Relaxed structures: Tl2ClI

In Tl2ClI, every Tl atom was replaced by Ag or In. Each began in the structure of Tl2ClI, and the atoms and the lattice relaxed within its symmetry.

Tl2ClI (Amm2), unstable to distortion according to a learned potential, relaxed in rVV10 (our DFT code):
{"group": "Amm2", "cell": {"a": 5.04, "b": 4.54, "c": 12.519}, "sites": [["Cl", "2a", 0, 0, 0.1391], ["I", "2b", 0.5, 0, 0.8727], ["Tl", "2a", 0, 0, 0.3799], ["Tl", "2b", 0.5, 0, 0.6083]]}

Tl2ClI (Amm2), unstable to distortion according to a learned potential, relaxed in r2SCAN+rVV10 (our DFT code):
{"group": "Amm2", "cell": {"a": 4.967, "b": 4.502, "c": 12.354}, "sites": [["Cl", "2a", 0, 0, 0.1431], ["I", "2b", 0.5, 0, 0.8674], ["Tl", "2a", 0, 0, 0.3843], ["Tl", "2b", 0.5, 0, 0.6052]]}

Tl2ClI (Amm2), unstable to distortion according to a learned potential, relaxed in LDA (CP2K):
{"group": "Amm2", "cell": {"a": 4.786, "b": 4.467, "c": 12.055}, "sites": [["Cl", "2a", 0, 0, 0.1427], ["I", "2b", 0.5, 0, 0.867], ["Tl", "2a", 0, 0, 0.3864], ["Tl", "2b", 0.5, 0, 0.6038]]}

Ag2ClI (Amm2), unstable to distortion according to a learned potential, relaxed in rVV10 (our DFT code) (doubtful):
{"group": "Amm2", "cell": {"a": 4.088, "b": 3.977, "c": 12.441}, "sites": [["Ag", "2a", 0, 0, 0.4292], ["Ag", "2b", 0.5, 0, 0.6112], ["Cl", "2a", 0, 0, 0.1121], ["I", "2b", 0.5, 0, 0.8475]]}

Ag2ClI (Amm2), unstable to distortion according to a learned potential, relaxed in LDA (CP2K):
{"group": "Amm2", "cell": {"a": 3.951, "b": 3.849, "c": 11.907}, "sites": [["Ag", "2a", 0, 0, 0.4328], ["Ag", "2b", 0.5, 0, 0.6061], ["Cl", "2a", 0, 0, 0.1141], ["I", "2b", 0.5, 0, 0.8471]]}

In2ClI (Amm2), unstable to distortion according to a learned potential, relaxed in rVV10 (our DFT code) (doubtful):
{"group": "Amm2", "cell": {"a": 4.73, "b": 4.696, "c": 12.402}, "sites": [["Cl", "2a", 0, 0, 0.1526], ["I", "2b", 0.5, 0, 0.8607], ["In", "2a", 0, 0, 0.385], ["In", "2b", 0.5, 0, 0.6018]]}

In2ClI (Amm2), unstable to distortion according to a learned potential, relaxed in r2SCAN+rVV10 (our DFT code):
{"group": "Amm2", "cell": {"a": 4.577, "b": 4.704, "c": 12.134}, "sites": [["Cl", "2a", 0, 0, 0.8415], ["I", "2b", 0.5, 0, 0.1432], ["In", "2a", 0, 0, 0.6127], ["In", "2b", 0.5, 0, 0.4026]]}

In2ClI (Amm2), unstable to distortion according to a learned potential, relaxed in LDA (CP2K):
{"group": "Amm2", "cell": {"a": 4.488, "b": 4.577, "c": 11.843}, "sites": [["Cl", "2a", 0, 0, 0.8456], ["I", "2b", 0.5, 0, 0.1415], ["In", "2a", 0, 0, 0.6097], ["In", "2b", 0.5, 0, 0.4032]]}
